Relaxed structures: NiP3

One point defect at a time was put into NiP3: P vacancy; Ni vacancy; P interstitial. The perfect cell has 32 atoms. Its lattice was held, and the atoms relaxed.

NiP3 (Im-3), relaxed in PBEsol (VASP):
{"group": "Im-3", "cell": {"a": 7.738}, "sites": [["Ni", "8c", 0.25, 0.25, 0.25], ["P", "24g", 0, 0.1446, 0.3551]]}

A neutral P vacancy in NiP3 (Im-3), 32-atom cell, relaxed in PBEsol (VASP):
31
Lattice="0 -7.7385 0 0 0 7.7385 -7.7385 0 0" pbc="T T T"
P -1.153 -5.017 0.013
P -1.153 -2.722 0.013
P -3.845 -5.019 1.131
P -3.845 -2.72 1.131
P -4.883 0 1.133
Ni -5.827 -5.801 1.92
Ni -5.827 -1.938 1.92
Ni -1.915 -5.711 1.975
Ni -1.915 -2.027 1.975
P -0.033 -6.618 2.692
P -0.033 -1.121 2.692
P -6.59 -3.869 2.77
P -1.089 -3.869 2.804
P -4.995 -6.603 3.85
P -2.747 -6.613 3.823
P -4.995 -1.135 3.85
P -2.747 -1.126 3.823
P -0.021 -6.626 4.969
P -6.59 -3.869 4.994
P -1.114 -3.869 4.999
P -0.021 -1.112 4.969
Ni -5.81 -5.812 5.793
Ni -1.951 -5.808 5.78
Ni -5.81 -1.926 5.793
Ni -1.951 -1.931 5.78
P -3.869 -5.003 6.594
P -3.869 -2.735 6.594
P -4.988 0 6.649
P -2.733 0 6.803
P -6.636 -5.009 7.733
P -6.636 -2.729 7.733

A neutral Ni vacancy in NiP3 (Im-3), 32-atom cell, relaxed in PBEsol (VASP):
{"group": "R-3", "cell": {"a": 10.944, "c": 13.403}, "sites": [["Ni", "3b", 0, 0, 0.5], ["Ni", "9d", 0, 0.5, 0.5], ["Ni", "9e", 0, 0.5, 0], ["P", "18f", 0.021, 0.1883, 0.584], ["P", "18f", 0.0222, 0.1838, 0.077], ["P", "18f", 0.0494, 0.5975, 0.3472], ["P", "18f", 0.0507, 0.5962, 0.8449]]}

A neutral P interstitial in NiP3 (Im-3), 32-atom cell, relaxed in PBEsol (VASP):
{"group": "R3", "cell": {"a": 10.944, "c": 13.403}, "sites": [["Ni", "3a", 0, 0, 0.2487], ["Ni", "3a", 0, 0, 0.7513], ["Ni", "9b", 0.002, 0.5015, 0.25], ["Ni", "9b", 0.1677, 0.3379, 0.0828], ["P", "3a", 0, 0, 0.0709], ["P", "9b", 0.02, 0.1831, 0.8387], ["P", "9b", 0.0235, 0.1893, 0.3306], ["P", "9b", 0.0492, 0.5959, 0.0953], ["P", "9b", 0.0532, 0.5981, 0.5995], ["P", "9b", 0.1125, 0.3728, 0.7372], ["P", "9b", 0.1203, 0.3841, 0.2359], ["P", "9b", 0.1667, 0.6911, 0.824], ["P", "9b", 0.1683, 0.6892, 0.3334]]}
